Relaxed structures: Ti2O3

In Ti2O3, one Ti atom in 16 was replaced by Mn or Cd. All runs used one cell of 40 atoms, in which the atoms and the lattice relaxed.

Ti2O3 (R-3c), relaxed in HSE12s:
{"group": "R-3c", "cell": {"a": 5.163, "c": 13.281}, "sites": [["O", "18e", 0, 0.3147, 0.25], ["Ti", "12c", 0, 0, 0.1598]]}

Mn substituting for Ti in Ti2O3 (R-3c), 1 in 16, spin-polarized, relaxed in r2SCAN:
{"group": "R3", "cell": {"a": 10.19, "c": 13.806}, "sites": [["Mn", "3a", 0, 0, 0.6447], ["O", "9b", 0.0025, 0.6582, 0.2509], ["O", "9b", 0.0036, 0.8422, 0.7532], ["O", "9b", 0.0093, 0.8338, 0.0831], ["O", "9b", 0.0094, 0.1865, 0.5821], ["O", "9b", 0.0102, 0.3338, 0.0831], ["O", "9b", 0.1569, 0.0012, 0.2499], ["O", "9b", 0.1665, 0.6764, 0.0838], ["O", "9b", 0.1673, 0.4907, 0.5833], ["Ti", "3a", 0, 0, 0.1555], ["Ti", "3a", 0, 0, 0.345], ["Ti", "3a", 0, 0, 0.8447], ["Ti", "9b", 0.0004, 0.499, 0.845], ["Ti", "9b", 0.0006, 0.5008, 0.6552], ["Ti", "9b", 0.1663, 0.8309, 0.4881], ["Ti", "9b", 0.1663, 0.3339, 0.6788]]}

Mn substituting for Ti in Ti2O3 (R-3c), 1 in 16, spin-polarized, relaxed in PBEsol:
{"group": "R3", "cell": {"a": 10.084, "c": 13.875}, "sites": [["Mn", "3a", 0, 0, 0.6489], ["O", "9b", 0.0024, 0.6571, 0.2509], ["O", "9b", 0.0033, 0.8428, 0.7532], ["O", "9b", 0.0094, 0.1838, 0.5826], ["O", "9b", 0.0102, 0.8337, 0.0829], ["O", "9b", 0.0115, 0.3341, 0.0829], ["O", "9b", 0.156, 0.001, 0.2498], ["O", "9b", 0.1665, 0.6776, 0.0836], ["O", "9b", 0.1675, 0.4899, 0.5829], ["Ti", "3a", 0, 0, 0.1541], ["Ti", "3a", 0, 0, 0.3457], ["Ti", "3a", 0, 0, 0.8443], ["Ti", "9b", 0.0002, 0.4994, 0.346], ["Ti", "9b", 0.0008, 0.501, 0.6541], ["Ti", "9b", 0.1655, 0.3336, 0.1792], ["Ti", "9b", 0.1661, 0.8321, 0.4876]]}

Mn substituting for Ti in Ti2O3 (R-3c), 1 in 16, spin-polarized, relaxed in HSE12s (doubtful):
{"group": "R3", "cell": {"a": 10.299, "c": 13.896}, "sites": [["Mn", "3a", 0, 0, 0.6415], ["O", "9b", 0.0038, 0.8422, 0.756], ["O", "9b", 0.0048, 0.1509, 0.2505], ["O", "9b", 0.0135, 0.6764, 0.5868], ["O", "9b", 0.0167, 0.1925, 0.5782], ["O", "9b", 0.0184, 0.3352, 0.08], ["O", "9b", 0.0193, 0.8332, 0.0873], ["O", "9b", 0.1682, 0.1552, 0.4132], ["O", "9b", 0.1699, 0.4844, 0.585], ["Ti", "3a", 0, 0, 0.1494], ["Ti", "3a", 0, 0, 0.3489], ["Ti", "3a", 0, 0, 0.8527], ["Ti", "9b", 0.1651, 0.8303, 0.6863], ["Ti", "9b", 0.1652, 0.8306, 0.4814], ["Ti", "9b", 0.1681, 0.3368, 0.9809], ["Ti", "9b", 0.1686, 0.3377, 0.1835]]}

Cd substituting for Ti in Ti2O3 (R-3c), 1 in 16, relaxed in r2SCAN:
{"group": "R3", "cell": {"a": 10.244, "c": 13.825}, "sites": [["Cd", "3a", 0, 0, 0.6315], ["O", "9b", 0.0041, 0.6583, 0.2512], ["O", "9b", 0.0077, 0.8436, 0.7549], ["O", "9b", 0.0092, 0.2005, 0.5815], ["O", "9b", 0.01, 0.8355, 0.0828], ["O", "9b", 0.0107, 0.3335, 0.0832], ["O", "9b", 0.1564, 0.0024, 0.2505], ["O", "9b", 0.1667, 0.6761, 0.0856], ["O", "9b", 0.1701, 0.4949, 0.5834], ["Ti", "3a", 0, 0, 0.157], ["Ti", "3a", 0, 0, 0.3459], ["Ti", "3a", 0, 0, 0.8459], ["Ti", "9b", 0.0044, 0.5015, 0.8444], ["Ti", "9b", 0.1653, 0.8319, 0.9889], ["Ti", "9b", 0.1673, 0.8283, 0.4875], ["Ti", "9b", 0.1678, 0.339, 0.6793]]}

Cd substituting for Ti in Ti2O3 (R-3c), 1 in 16, relaxed in PBEsol:
{"group": "R3", "cell": {"a": 10.148, "c": 13.905}, "sites": [["Cd", "3a", 0, 0, 0.6327], ["O", "9b", 0.0044, 0.6567, 0.2513], ["O", "9b", 0.0089, 0.8438, 0.7549], ["O", "9b", 0.0093, 0.2012, 0.5819], ["O", "9b", 0.0115, 0.8364, 0.0825], ["O", "9b", 0.0125, 0.3344, 0.0833], ["O", "9b", 0.1553, 0.0023, 0.2508], ["O", "9b", 0.1664, 0.6774, 0.0853], ["O", "9b", 0.169, 0.493, 0.5825], ["Ti", "3a", 0, 0, 0.1563], ["Ti", "3a", 0, 0, 0.3472], ["Ti", "3a", 0, 0, 0.8459], ["Ti", "9b", 0.0004, 0.5014, 0.6544], ["Ti", "9b", 0.0049, 0.5026, 0.8457], ["Ti", "9b", 0.1673, 0.8288, 0.4863], ["Ti", "9b", 0.1681, 0.3402, 0.6803]]}

Cd substituting for Ti in Ti2O3 (R-3c), 1 in 16, relaxed in HSE06:
{"group": "R3", "cell": {"a": 10.38, "c": 13.466}, "sites": [["Cd", "3a", 0, 0, 0.6249], ["O", "9b", 0.002, 0.3447, 0.7489], ["O", "9b", 0.0046, 0.6599, 0.2517], ["O", "9b", 0.0064, 0.8476, 0.7566], ["O", "9b", 0.0085, 0.2, 0.5808], ["O", "9b", 0.0086, 0.834, 0.0832], ["O", "9b", 0.1567, 0.0024, 0.2505], ["O", "9b", 0.167, 0.6759, 0.0862], ["O", "9b", 0.1676, 0.0082, 0.9178], ["Ti", "3a", 0, 0, 0.1608], ["Ti", "3a", 0, 0, 0.3412], ["Ti", "3a", 0, 0, 0.8425], ["Ti", "9b", 0.0042, 0.5005, 0.8399], ["Ti", "9b", 0.1654, 0.831, 0.9936], ["Ti", "9b", 0.1676, 0.3371, 0.6748], ["Ti", "9b", 0.1678, 0.8271, 0.4928]]}
